Relaxed structures: TiCuAl6

One point defect at a time was put into TiCuAl6: Al vacancy (next to 8 Al and 4 Cu); Ti-on-Cu antisite; B interstitial. The perfect cell has 32 atoms. Its lattice was held, and the atoms relaxed.

TiCuAl6 (P4/mmm), relaxed in PBEsol (VASP):
{"group": "P4/mmm", "cell": {"a": 3.896, "c": 7.982}, "sites": [["Al", "1c", 0.5, 0.5, 0], ["Al", "1d", 0.5, 0.5, 0.5], ["Al", "4i", 0, 0.5, 0.2555], ["Cu", "1b", 0, 0, 0.5], ["Ti", "1a", 0, 0, 0]]}

A neutral Al vacancy (next to 8 Al and 4 Cu) in TiCuAl6 (P4/mmm), 32-atom cell, relaxed in r2SCAN (VASP):
{"group": "I4/mmm", "cell": {"a": 7.798, "c": 15.908}, "sites": [["Al", "2a", 0, 0, 0], ["Al", "4c", 0, 0.5, 0], ["Al", "4d", 0, 0.5, 0.25], ["Al", "4e", 0, 0, 0.2526], ["Al", "16n", 0, 0.2437, 0.3843], ["Al", "16n", 0, 0.2509, 0.1226], ["Cu", "8h", 0.2462, 0.2462, 0], ["Ti", "8f", 0.25, 0.25, 0.25]]}

A neutral Al vacancy (next to 8 Al and 4 Cu) in TiCuAl6 (P4/mmm), 32-atom cell, relaxed in PBEsol (VASP):
{"group": "I4/mmm", "cell": {"a": 7.792, "c": 15.964}, "sites": [["Al", "2a", 0, 0, 0], ["Al", "4c", 0, 0.5, 0], ["Al", "4d", 0, 0.5, 0.25], ["Al", "4e", 0, 0, 0.2524], ["Al", "16n", 0, 0.2435, 0.3842], ["Al", "16n", 0, 0.2509, 0.123], ["Cu", "8h", 0.2463, 0.2463, 0], ["Ti", "8f", 0.25, 0.25, 0.25]]}

A neutral Ti-on-Cu antisite in TiCuAl6 (P4/mmm), 32-atom cell, relaxed in r2SCAN (VASP):
{"group": "I4/mmm", "cell": {"a": 7.798, "c": 15.908}, "sites": [["Al", "8f", 0.25, 0.25, 0.25], ["Al", "8h", 0.2449, 0.2449, 0.5], ["Al", "16n", 0, 0.2453, 0.376], ["Al", "16n", 0, 0.2554, 0.121], ["Cu", "2b", 0, 0, 0.5], ["Cu", "4c", 0, 0.5, 0], ["Ti", "2a", 0, 0, 0], ["Ti", "4d", 0, 0.5, 0.25], ["Ti", "4e", 0, 0, 0.243]]}

A neutral Ti-on-Cu antisite in TiCuAl6 (P4/mmm), 32-atom cell, relaxed in PBEsol (VASP):
{"group": "I4/mmm", "cell": {"a": 7.792, "c": 15.964}, "sites": [["Al", "8f", 0.25, 0.25, 0.25], ["Al", "8h", 0.2449, 0.2449, 0.5], ["Al", "16n", 0, 0.2455, 0.3756], ["Al", "16n", 0, 0.2554, 0.1212], ["Cu", "2b", 0, 0, 0.5], ["Cu", "4c", 0, 0.5, 0], ["Ti", "2a", 0, 0, 0], ["Ti", "4d", 0, 0.5, 0.25], ["Ti", "4e", 0, 0, 0.243]]}

A neutral B interstitial in TiCuAl6 (P4/mmm), 32-atom cell, relaxed in r2SCAN (VASP):
{"group": "I4mm", "cell": {"a": 7.798, "c": 15.908}, "sites": [["Al", "8c", 0.245, 0.245, 0.2465], ["Al", "8c", 0.2495, 0.2495, 0.9947], ["Al", "8d", 0, 0.2425, 0.37], ["Al", "8d", 0, 0.2444, 0.1215], ["Al", "8d", 0, 0.2661, 0.624], ["Al", "8d", 0, 0.2666, 0.8668], ["B", "2a", 0, 0, 0.6559], ["Cu", "2a", 0, 0, 0.246], ["Cu", "2a", 0, 0, 0.7865], ["Cu", "4b", 0, 0.5, 0.2427], ["Ti", "2a", 0, 0, 0.505], ["Ti", "2a", 0, 0, 0.988], ["Ti", "4b", 0, 0.5, 0.4948]]}

A neutral B interstitial in TiCuAl6 (P4/mmm), 32-atom cell, relaxed in PBEsol (VASP):
{"group": "I4mm", "cell": {"a": 7.792, "c": 15.964}, "sites": [["Al", "8c", 0.2458, 0.2458, 0.2463], ["Al", "8c", 0.2495, 0.2495, 0.9946], ["Al", "8d", 0, 0.2426, 0.3703], ["Al", "8d", 0, 0.2438, 0.121], ["Al", "8d", 0, 0.2662, 0.8674], ["Al", "8d", 0, 0.2673, 0.6234], ["B", "2a", 0, 0, 0.6559], ["Cu", "2a", 0, 0, 0.2469], ["Cu", "2a", 0, 0, 0.7859], ["Cu", "4b", 0, 0.5, 0.2433], ["Ti", "2a", 0, 0, 0.5055], ["Ti", "2a", 0, 0, 0.9883], ["Ti", "4b", 0, 0.5, 0.4947]]}
